Relaxed structures: Ca4Rh2Zn3

Films of Ca4Rh2Zn3 were cut with (001) or (100) faces. Each has the bulk's composition, and bare surfaces. Indices refer to the conventional cell of the ordered crystal (C2/m). The in-plane lattice was held at the bulk's, and all atoms relaxed.

Ca4Rh2Zn3 (C2/m), relaxed in PBEsol (VASP):
{"group": "C2/m", "cell": {"a": 15.524, "b": 3.979, "c": 7.005, "beta": 109.65}, "sites": [["Ca", "4i", 0.0733, 0.5, 0.3645], ["Ca", "4i", 0.2293, 0, 0.1844], ["Rh", "4i", 0.0942, 0.5, 0.9503], ["Zn", "2a", 0, 0, 0], ["Zn", "4i", 0.0972, 0, 0.731]]}

The (001) surface of Ca4Rh2Zn3 (C2/m), 13.1 Å film, relaxed in r2SCAN (VASP):
18
Lattice="3.9883 0 0 -1.9941 7.8911 0 0 0 24.3361" pbc="T T F"
Ca 0 5.431 6.415
Zn 1.994 7.686 7.261
Ca 1.994 2.264 7.558
Rh 0 7.095 8.609
Zn 1.994 5.444 8.819
Rh 0 3.858 9.067
Ca 0 0.815 10.173
Zn 1.994 3.297 10.558
Ca 0 5.734 11.255
Ca 0 2.893 13.081
Zn 1.994 5.331 13.778
Ca 0 7.812 14.163
Rh 0 4.77 15.269
Zn 1.994 3.184 15.517
Rh 0 1.533 15.727
Ca 1.994 6.364 16.778
Zn 1.994 0.941 17.075
Ca 0 3.197 17.921

The (001) surface of Ca4Rh2Zn3 (C2/m), 13.1 Å film, relaxed in PBEsol (VASP):
18
Lattice="3.9789 0 0 -1.9894 7.7623 0 0 0 24.3361" pbc="T T F"
Ca 0 5.323 6.483
Zn 1.989 7.575 7.272
Ca 1.989 2.229 7.622
Rh 0 6.988 8.634
Zn 1.989 5.358 8.852
Rh 0 3.789 9.102
Ca 0 0.798 10.184
Zn 1.989 3.244 10.607
Ca 0 5.648 11.258
Ca 0 2.839 13.078
Zn 1.989 5.243 13.729
Ca 0 7.689 14.152
Rh 0 4.698 15.234
Zn 1.989 3.129 15.484
Rh 0 1.498 15.702
Ca 1.989 6.258 16.714
Zn 1.989 0.912 17.064
Ca 0 3.164 17.853

The (100) surface of Ca4Rh2Zn3 (C2/m), 14.5 Å film, relaxed in r2SCAN (VASP):
18
Lattice="3.9883 0 0 0 7.0908 0 0 0 26.8494" pbc="T T F"
Ca 1.994 1.735 6.57
Rh 0 1.452 8.518
Ca 0 4.657 8.486
Zn 1.994 6.975 8.879
Zn 1.994 2.491 9.742
Rh 0 3.403 11.037
Zn 1.994 4.985 10.996
Ca 0 0.296 11.108
Ca 1.994 2.602 13.065
Ca 0 5.256 13.784
Ca 1.994 0.472 15.741
Rh 1.994 4.456 15.812
Zn 0 2.874 15.853
Zn 0 5.367 17.108
Zn 0 0.884 17.97
Rh 1.994 6.407 18.331
Ca 1.994 3.202 18.363
Ca 0 6.123 20.279

The (100) surface of Ca4Rh2Zn3 (C2/m), 14.5 Å film, relaxed in PBEsol (VASP):
18
Lattice="3.9789 0 0 0 7.005 0 0 0 26.8494" pbc="T T F"
Ca 1.989 1.752 6.677
Rh 0 1.465 8.588
Ca 0 4.623 8.552
Zn 1.989 6.904 8.955
Zn 1.989 2.492 9.804
Zn 1.989 4.969 11.025
Rh 0 3.39 11.088
Ca 0 0.325 11.153
Ca 1.989 2.584 13.076
Ca 0 5.18 13.773
Ca 1.989 0.434 15.697
Zn 0 2.795 15.824
Rh 1.989 4.374 15.761
Zn 0 5.272 17.046
Zn 0 0.86 17.894
Ca 1.989 3.141 18.298
Rh 1.989 6.299 18.261
Ca 0 6.012 20.173
